Relaxed structures: TiTa2B4

In TiTa2B4, every Ta atom was replaced by Nb or Mo. Each began in the structure of TiTa2B4, and the atoms and the lattice relaxed within its symmetry.

TiTa2B4 (Immm), relaxed in LDA (GPAW):
{"group": "Immm", "cell": {"a": 3.065, "b": 3.231, "c": 13.784}, "sites": [["B", "4i", 0, 0, 0.4375], ["B", "4j", 0, 0.5, 0.1303], ["Ta", "4j", 0, 0.5, 0.3153], ["Ti", "2a", 0, 0, 0]]}

TiTa2B4 (Immm), relaxed in rMS-RPBEl (VASP):
{"group": "Immm", "cell": {"a": 3.103, "b": 3.281, "c": 13.939}, "sites": [["B", "4i", 0, 0, 0.4374], ["B", "4j", 0, 0.5, 0.1311], ["Ta", "4j", 0, 0.5, 0.315], ["Ti", "2a", 0, 0, 0]]}

TiTa2B4 (Immm), relaxed in LAK (VASP):
{"group": "Immm", "cell": {"a": 3.113, "b": 3.305, "c": 14.034}, "sites": [["B", "4i", 0, 0, 0.4378], ["B", "4j", 0, 0.5, 0.1298], ["Ta", "4j", 0, 0.5, 0.3158], ["Ti", "2a", 0, 0, 0]]}

TiTa2B4 (Immm), relaxed in HSEsol (our DFT code):
{"group": "Immm", "cell": {"a": 3.081, "b": 3.242, "c": 13.835}, "sites": [["B", "4i", 0, 0, 0.4376], ["B", "4j", 0, 0.5, 0.1306], ["Ta", "4j", 0, 0.5, 0.3154], ["Ti", "2a", 0, 0, 0]]}

TiNb2B4 (Immm), relaxed in PBEsol (our DFT code):
{"group": "Immm", "cell": {"a": 3.097, "b": 3.256, "c": 13.918}, "sites": [["B", "4i", 0, 0, 0.4376], ["B", "4j", 0, 0.5, 0.1297], ["Nb", "4j", 0, 0.5, 0.3154], ["Ti", "2a", 0, 0, 0]]}

TiNb2B4 (Immm), relaxed in rMS-RPBEl (VASP):
{"group": "Immm", "cell": {"a": 3.114, "b": 3.288, "c": 13.99}, "sites": [["B", "4i", 0, 0, 0.4375], ["B", "4j", 0, 0.5, 0.1301], ["Nb", "4j", 0, 0.5, 0.3153], ["Ti", "2a", 0, 0, 0]]}

TiNb2B4 (Immm), relaxed in LAK (VASP):
{"group": "Immm", "cell": {"a": 3.124, "b": 3.312, "c": 14.087}, "sites": [["B", "4i", 0, 0, 0.4379], ["B", "4j", 0, 0.5, 0.1287], ["Nb", "4j", 0, 0.5, 0.316], ["Ti", "2a", 0, 0, 0]]}

TiNb2B4 (Immm), relaxed in HSE06 (our DFT code):
{"group": "Immm", "cell": {"a": 3.1, "b": 3.262, "c": 13.922}, "sites": [["B", "4i", 0, 0, 0.4376], ["B", "4j", 0, 0.5, 0.1298], ["Nb", "4j", 0, 0.5, 0.3155], ["Ti", "2a", 0, 0, 0]]}

TiNb2B4 (Immm), relaxed in HSEsol (our DFT code):
{"group": "Immm", "cell": {"a": 3.088, "b": 3.243, "c": 13.864}, "sites": [["B", "4i", 0, 0, 0.4376], ["B", "4j", 0, 0.5, 0.1299], ["Nb", "4j", 0, 0.5, 0.3154], ["Ti", "2a", 0, 0, 0]]}

TiMo2B4 (Immm), relaxed in PBEsol (our DFT code):
{"group": "Immm", "cell": {"a": 3.058, "b": 3.14, "c": 13.674}, "sites": [["B", "4i", 0, 0, 0.4361], ["B", "4j", 0, 0.5, 0.1319], ["Mo", "4j", 0, 0.5, 0.3135], ["Ti", "2a", 0, 0, 0]]}

TiMo2B4 (Immm), relaxed in LDA (GPAW):
{"group": "Immm", "cell": {"a": 3.035, "b": 3.119, "c": 13.583}, "sites": [["B", "4i", 0, 0, 0.4361], ["B", "4j", 0, 0.5, 0.1317], ["Mo", "4j", 0, 0.5, 0.3134], ["Ti", "2a", 0, 0, 0]]}

TiMo2B4 (Immm), relaxed in rMS-RPBEl (VASP):
{"group": "Immm", "cell": {"a": 3.075, "b": 3.171, "c": 13.752}, "sites": [["B", "4i", 0, 0, 0.436], ["B", "4j", 0, 0.5, 0.1318], ["Mo", "4j", 0, 0.5, 0.313], ["Ti", "2a", 0, 0, 0]]}

TiMo2B4 (Immm), relaxed in LAK (VASP):
{"group": "Immm", "cell": {"a": 3.086, "b": 3.199, "c": 13.813}, "sites": [["B", "4i", 0, 0, 0.4361], ["B", "4j", 0, 0.5, 0.1309], ["Mo", "4j", 0, 0.5, 0.3137], ["Ti", "2a", 0, 0, 0]]}

TiMo2B4 (Immm), relaxed in HSE06 (our DFT code):
{"group": "Immm", "cell": {"a": 3.059, "b": 3.143, "c": 13.656}, "sites": [["B", "4i", 0, 0, 0.4359], ["B", "4j", 0, 0.5, 0.132], ["Mo", "4j", 0, 0.5, 0.3133], ["Ti", "2a", 0, 0, 0]]}

TiMo2B4 (Immm), relaxed in HSEsol (our DFT code):
{"group": "Immm", "cell": {"a": 3.047, "b": 3.123, "c": 13.603}, "sites": [["B", "4i", 0, 0, 0.4359], ["B", "4j", 0, 0.5, 0.1321], ["Mo", "4j", 0, 0.5, 0.3132], ["Ti", "2a", 0, 0, 0]]}
